Relaxed structures: PtSeS

Superlattices of PtSeS and PtTeS were built with (0001) interfaces. Each has n planes of Se and then n of Te, and n was varied. Each stands free: its atoms and lattice relaxed, so the two kinds of layer share one in-plane lattice. The two pure crystals are given unstrained, in the same structure.

Pt2TeSeS2 (P3m1), 1 + 1 superlattice, relaxed in r2SCAN+D3(BJ) (VASP):
{"group": "P3m1", "cell": {"a": 3.732, "c": 10.033}, "sites": [["Pt", "1a", 0, 0, 0.516], ["Pt", "1a", 0, 0, 0.9968], ["S", "1c", "2/3", "1/3", 0.1116], ["S", "1c", "2/3", "1/3", 0.6361], ["Se", "1b", "1/3", "2/3", 0.8692], ["Te", "1b", "1/3", "2/3", 0.3704]]}

Pt2TeSeS2 (P3m1), 1 + 1 superlattice, relaxed in rev-vdW-DF2 (VASP):
{"group": "P3m1", "cell": {"a": 3.772, "c": 9.734}, "sites": [["Pt", "1a", 0, 0, 0.5149], ["Pt", "1a", 0, 0, 0.9989], ["S", "1c", "2/3", "1/3", 0.1171], ["S", "1c", "2/3", "1/3", 0.6386], ["Se", "1b", "1/3", "2/3", 0.8663], ["Te", "1b", "1/3", "2/3", 0.3642]]}

Pt2TeSeS2 (P3m1), 2 + 2 superlattice, relaxed in r2SCAN+D3(BJ) (VASP):
{"group": "P3m1", "cell": {"a": 3.731, "c": 20.086}, "sites": [["Pt", "1a", 0, 0, 0.2559], ["Pt", "1a", 0, 0, 0.5121], ["Pt", "1a", 0, 0, 0.7519], ["Pt", "1a", 0, 0, 0.9929], ["S", "1c", "2/3", "1/3", 0.0504], ["S", "1c", "2/3", "1/3", 0.3159], ["S", "1c", "2/3", "1/3", 0.572], ["S", "1c", "2/3", "1/3", 0.8092], ["Se", "1b", "1/3", "2/3", 0.6884], ["Se", "1b", "1/3", "2/3", 0.9292], ["Te", "1b", "1/3", "2/3", 0.1825], ["Te", "1b", "1/3", "2/3", 0.4395]]}

Pt2TeSeS2 (P3m1), 2 + 2 superlattice, relaxed in rev-vdW-DF2 (VASP):
{"group": "P3m1", "cell": {"a": 3.771, "c": 19.491}, "sites": [["Pt", "1a", 0, 0, 0.2539], ["Pt", "1a", 0, 0, 0.5117], ["Pt", "1a", 0, 0, 0.7534], ["Pt", "1a", 0, 0, 0.9948], ["S", "1c", "2/3", "1/3", 0.054], ["S", "1c", "2/3", "1/3", 0.3157], ["S", "1c", "2/3", "1/3", 0.5734], ["S", "1c", "2/3", "1/3", 0.8125], ["Se", "1b", "1/3", "2/3", 0.6877], ["Se", "1b", "1/3", "2/3", 0.9286], ["Te", "1b", "1/3", "2/3", 0.178], ["Te", "1b", "1/3", "2/3", 0.4364]]}

PtTeS (P3m1), relaxed in r2SCAN+D3(BJ) (VASP):
{"group": "P3m1", "cell": {"a": 3.823, "c": 4.925}, "sites": [["Pt", "1b", "1/3", "2/3", 0.0167], ["S", "1c", "2/3", "1/3", 0.254], ["Te", "1a", 0, 0, 0.7293]]}

PtTeS (P3m1), relaxed in rev-vdW-DF2 (VASP):
{"group": "P3m1", "cell": {"a": 3.855, "c": 4.87}, "sites": [["Pt", "1b", "1/3", "2/3", 0.0179], ["S", "1c", "2/3", "1/3", 0.2578], ["Te", "1a", 0, 0, 0.7243]]}
